Computed properties of In5Te2Se2S (R3m)

The starting structure is that of InTe (Fm-3m), with 2/5 of the Te replaced by Se and 1/5 of the Te replaced by S in one ordered arrangement.

Method
We optimised the atoms and lattice with plane-wave PBEsol, keeping the symmetry. For comparison we relaxed it with the machine-learned potential SevenNet-l3i5 and r2SCAN.

Computing times, on virtual CPUs of a shared AMD EPYC server
Method | k-points | One run
PBEsol | 8×8×8 | 2.6 min on 1 CPU
r2SCAN | 8×8×8 | 1.9 min on 1 CPU
HSE06 | 8×8×8 | 2.3 min on 16 CPUs
SevenNet-l3i5 | n/a | under 1 s on 1 CPU
One run is the wall time to compute the 10-atom cell from scratch, at fixed geometry with those k-points, plus any analysis of its bands, orbitals and charges, which differs between methods.

The formation energy's elemental references include the S8 molecule. The density of states is a broadened average over interpolated bands, and can be 20% or more from the value at the Fermi level itself.

Properties
Property | Method and value
Formation energy (eV/atom) | PBEsol gives −0.366, SevenNet-l3i5 gives −0.372, r2SCAN gives −0.468
Volume per atom (Å³) | PBEsol gives 25.85, SevenNet-l3i5 gives 27.70, r2SCAN gives 26.90
Bulk modulus (GPa) | PBEsol gives 49, SevenNet-l3i5 gives 35, r2SCAN gives 38
Density of states at E_F (states/eV per atom) | PBEsol gives 0.42, r2SCAN gives 0.35
Shear modulus (GPa) | PBEsol gives 17, SevenNet-l3i5 gives 13, r2SCAN gives 13

It has no band gap in PBEsol. It has none in HSE06 either.

Stability
At 0 K, PBEsol finds no imaginary vibration at the zone centre, though SevenNet-l3i5 finds it unstable, with imaginary vibration in a supercell of 40 atoms (down to 97i cm⁻¹).

Structure
The crystal is trigonal (R3m). Its primitive cell in POSCAR format:
In5Te2Se2S
1.0
-2.081 3.6044 0
2.081 3.6044 0
-2.081 -1.2015 -17.2309
S Se In Te
1 2 5 2
Direct
0.1009 0.7983 0.6974
0.5013 0.9975 0.4962
0.897 0.206 0.3089
0.001 0.998 0.997
0.4069 0.1862 0.7793
0.7994 0.4013 0.6019
0.1975 0.6051 0.4076
0.5952 0.8096 0.2145
0.7027 0.5945 0.8918
0.2982 0.4035 0.1053